MnCoNiAl (F-43m)

The starting structure is a calculated one from the Open Quantum Materials Database.

Method
Our DFT code relaxed the cell in r2SCAN, with our DFT code's soft PAW datasets, plane waves to 500 eV, Gaussian smearing of 0.1 eV. That geometry also served for LDA+SOC (VASP). A copy was also relaxed with the hybrid HSE06 (our DFT code) and PBEsol (our DFT code).

Computing times, on virtual CPUs of a shared Intel Xeon server
Method | k-points | One run
r2SCAN (our DFT code) | 12×12×12 | 61 s on 1 CPU
r2SCAN (VASP) | 12×12×12 | not given
PBEsol (our DFT code) | 12×12×12 | 57 s on 1 CPU
LDA+SOC (VASP) | 12×12×12 | not given
MS-PBEl (VASP) | 12×12×12 | not given
r2SCAN+rVV10 (our DFT code) | 12×12×12 | 2.2 min on 1 CPU
HISS (our DFT code) | 10×10×10 | 47 s on 8 CPUs
HSE06 (our DFT code) | 10×10×10 | 49 s on 8 CPUs
RPA@PBEsol (VASP) | n/a | not given
PBEsol+DMFT (w2dynamics) | 18×18×18 | not given
One run is the wall time to compute the 4-atom cell from scratch, at fixed geometry with those k-points, plus any analysis of its bands, orbitals and charges, which differs between methods. The RPA's time for a cell covers about twenty starts of its program, on the primitive cell and several k-meshes, which count as one run. DMFT's k-points and times are for primitive cells, which can have fewer atoms, and one run covers its bands and all the iterations of its loop.

The formation energy's elemental references include antiferromagnetic fcc Mn. HSE06 tends to make a metal's bands too wide and its moments too large, so a GGA is often nearer to measurement. The density of states is a broadened average over interpolated bands, and can be 20% or more from the value at the Fermi level itself. Bulk MnCoNiAl was computed with parallel spins. At its relaxed geometry under PBEsol, one antiparallel start ends about 65 meV per magnetic atom higher, and no other order was tried.

Structure
Cubic, F-43m (No. 216), with a = 5.731 Å
Al 4b (0, 0, 1/2)
Mn 4a (0, 0, 0)
Co 4c (1/4, 1/4, 1/4)
Ni 4d (1/4, 1/4, 3/4)

Properties
Property | Method and value
Formation energy (eV/atom) | r2SCAN gives −0.516, HSE06 gives −0.531, PBEsol gives −0.357
Spin moment per atom (μB) | r2SCAN gives 1.25, HSE06 gives 1.30, PBEsol gives 1.20, LDA+SOC gives 1.14
Volume per atom (Å³) | r2SCAN gives 11.77, HSE06 gives 12.12, PBEsol gives 11.49
Bulk modulus (GPa) | HSE06 gives 135, PBEsol gives 186
Density of states at E_F (states/eV per atom) | r2SCAN gives 0.20, HSE06 gives 0.25, PBEsol gives 0.57, LDA+SOC gives 0.70
Shear modulus (GPa) | HSE06 gives 96, PBEsol gives 91

It has no band gap in r2SCAN. It has none in HISS or HSE06 either. Dynamical mean-field theory (PBEsol+DMFT in w2dynamics; U = 7.3 eV and J = 0.88 eV on Co d; U = 6 eV and J = 0.76 eV on Mn d; U = 8.5 eV and J = 0.93 eV on Ni d) describes the paramagnet at 600 K. Such results depend on U and J. The paramagnet is a bad metal, in which d electrons of Mn scatter too strongly to form quasiparticles, so it has no mass enhancement. It has unscreened d moments of up to 3.4 μB.

Experiment
The measured saturation moment per atom is 1.222 μB (Neibecker et al., 2017; on samples of about this composition whose sites are disordered; it includes the orbital moment), while r2SCAN gives 1.25 μB.

Stability
At 0 K, r2SCAN finds no imaginary vibration at the zone centre. The RPA's numerical error is about 5 meV per atom in a crystal with a clear gap and 15 in one without (40 in a magnetic metal), or at times three times that, so it doesn't resolve smaller differences. Its formation energies count from magnetic elements whose own energies can be 0.1 to 0.2 eV per atom off. In RPA@PBEsol (VASP), at the r2SCAN geometry and so with some strain energy, this crystal's formation energy from the elements is −0.381 eV/atom.